Trigonal Zn2ScIn3O8 from first principles

Zn2ScIn3O8 was derived from ZnGa2O4 (Fd-3m) by replacing 25% of the Ga by Al in an ordered pattern, then replacing Al by Sc, then replacing Ga by In.

Method
Structure relaxed by HSE06 in our DFT code. Relaxed separately: r2SCAN (our DFT code) and PBEsol+U (VASP; U = 7.5 eV on Zn d).

Computing times, on virtual CPUs of a shared AMD EPYC server
Method | k-points | One run
HSE06 (our DFT code) | 6×6×6 | 51 s on 6 CPUs
r2SCAN (our DFT code) | 6×6×6 | 49 s on 1 CPU
PBEsol+U (VASP) | 6×6×6 | not given
r2SCAN+D3(BJ)-ATM (our DFT code) | 6×6×6 | 34 s on 1 CPU
DSH (our DFT code) | 3×3×3 | 87 s on 1 CPU
HSE06+BSE (VASP) | 5×5×5 | not given
One run is the wall time to compute the 14-atom cell from scratch, at fixed geometry with those k-points, plus any analysis of its bands, orbitals and charges, which differs between methods. One run of DSH (our DFT code) leaves out the run for its permittivity. The time of a method with +BSE in its name includes its semilocal bands and screening, but not the run whose gap it borrows.

Structure
The crystal is trigonal (R-3m). Its primitive cell in POSCAR format:
Zn2ScIn3O8
1.0
-0.0229 4.429 4.429
4.429 -0.0229 4.429
4.429 4.429 -0.0229
O Zn Sc In
8 2 1 3
Direct
0.8819 0.8819 0.8819
0.3681 0.3681 0.3681
0.8963 0.3642 0.3642
0.3537 0.8858 0.8858
0.8858 0.8858 0.3537
0.3642 0.3642 0.8963
0.3642 0.8963 0.3642
0.8858 0.3537 0.8858
0.7493 0.7493 0.7493
0.5007 0.5007 0.5007
0.125 0.125 0.125
0.625 0.125 0.125
0.125 0.125 0.625
0.125 0.625 0.125

Sc has 6 O at 2.12 Å; Zn has 4 O at 2.03 Å; In has 6 O at 2.16 to 2.18 Å.

Properties
Property | HSE06 | r2SCAN | PBEsol+U
Band gap (eV) | 3.46 | 2.41 | 2.00
Formation energy (eV/atom) | −1.943 | −2.099 | n/a
Volume per atom (Å³) | 12.51 | 12.49 | 12.16
Harmonic-mean electron mass (m_e) | n/a | 0.260 | n/a
Harmonic-mean hole mass (m_e) | n/a | 1.31 | n/a

In HSE06 the gap is indirect. The hybrid DSH in our DFT code disagrees on the band gap, giving 4.63 eV. Excitons were added by the Bethe-Salpeter equation (HSE06+BSE, in VASP), on r2SCAN bands moved rigidly to the gap of HSE06. The equation's k-mesh and limited bands can put its refractive index 5% off, or 10% near the absorption edge. HSE06's gap is often 1 to 3 eV too narrow in a wide-gap crystal, and about 1 eV in a thin film, which puts the excitons too low by as much, and an index up to 15% too high. In HSE06+BSE, the mean refractive index at 589 nm is 2.10.

Stability
At 0 K, HSE06 finds no imaginary vibration at the zone centre.